LiInSn2O6 (Pmm2)

The starting structure is that of PbTiO3 (P4mm), with Ti replaced by Sn and Pb replaced by equal parts of Li and In in one ordered arrangement.

Method
The geometry is from PBEsol (VASP, 520 eV cutoff) under symmetry constraints. Single-point runs followed with the hybrid HSE06 (VASP) and mBJ (VASP). Values from the machine-learned potential MACE-MPA-0+D3(BJ) follow a separate relaxation.

Computing times, on virtual CPUs of a shared server
Method | k-points | One run
PBEsol (VASP) | 8×4×5 | 3.8 min on 1 CPU
mBJ (VASP) | 8×4×5 | 5.9 min on 2 CPUs
HSE06 (VASP) | 4×2×3 | 4.3 min on 4 CPUs
MACE-MPA-0+D3(BJ) | n/a | 1.1 s on 1 CPU
One run is the wall time to compute the 10-atom cell from scratch, at fixed geometry with those k-points, plus any analysis of its bands, orbitals and charges, which differs between methods.

Structure
The crystal is orthorhombic (Pmm2). Its primitive cell in POSCAR format:
LiInSn2O6
1.0
3.4529 0 0
0 7.9242 0
0 0 5.0382
Li O In Sn
1 6 1 2
Direct
0 0.5 0.6382
0.5 0 0.5741
0 0.2565 0.6099
0.5 0.1688 0.0367
0.5 0.5 0.4265
0 0.7435 0.6099
0.5 0.8312 0.0367
0 0 0.8713
0.5 0.2422 0.4081
0.5 0.7578 0.4081

Li has 4 O at 1.93 to 2.03 Å; In has 8 O at 2.29 to 2.42 Å; Sn has 5 O at 1.96 to 2.09 Å.

Stability
At 0 K, MACE-MPA-0+D3(BJ) finds no imaginary vibration in a supercell of 80 atoms.

Properties
Band gap (eV): PBEsol gives 0.88, HSE06 gives 2.44, mBJ gives 2.81
Formation energy (eV/atom): PBEsol gives −1.583, MACE-MPA-0+D3(BJ) gives −1.712
Volume per atom (Å³): PBEsol gives 13.78, MACE-MPA-0+D3(BJ) gives 13.94
Bulk modulus (GPa): MACE-MPA-0+D3(BJ) gives 94
Harmonic-mean electron mass (m_e): PBEsol gives 0.212

In PBEsol the gap is indirect; the valence edge is mainly O p.